Relaxed structures: Mn2SSe

Biaxial strain was applied to Mn2SSe in the (001) plane. Positive strain is tensile. The atoms and the rest of the lattice relaxed, so that the only stress is the imposed one.

Mn2SSe (P4mm), +0.5% biaxial strain in the (001) plane, spin-polarized, relaxed in rVV10:
{"group": "P4mm", "cell": {"a": 3.993, "c": 5.268}, "sites": [["Mn", "2c", 0, 0.5, 0.989], ["S", "1a", 0, 0, 0.7497], ["Se", "1b", 0.5, 0.5, 0.2724]]}

Mn2SSe (P4mm), +1% biaxial strain in the (001) plane, spin-polarized, relaxed in rVV10:
{"group": "P4mm", "cell": {"a": 4.013, "c": 5.24}, "sites": [["Mn", "2c", 0, 0.5, 0.9889], ["S", "1a", 0, 0, 0.7501], ["Se", "1b", 0.5, 0.5, 0.2722]]}

Mn2SSe (P4mm), +1.5% biaxial strain in the (001) plane, spin-polarized, relaxed in rVV10:
{"group": "P4mm", "cell": {"a": 4.033, "c": 5.212}, "sites": [["Mn", "2c", 0, 0.5, 0.9887], ["S", "1a", 0, 0, 0.7504], ["Se", "1b", 0.5, 0.5, 0.2721]]}

Mn2SSe (P4mm), +1.5% biaxial strain in the (001) plane, other dimensions held, spin-polarized, relaxed in rVV10:
{"group": "P4mm", "cell": {"a": 4.033, "c": 5.296}, "sites": [["Mn", "2c", 0, 0.5, 0.9889], ["S", "1a", 0, 0, 0.7536], ["Se", "1b", 0.5, 0.5, 0.2686]]}
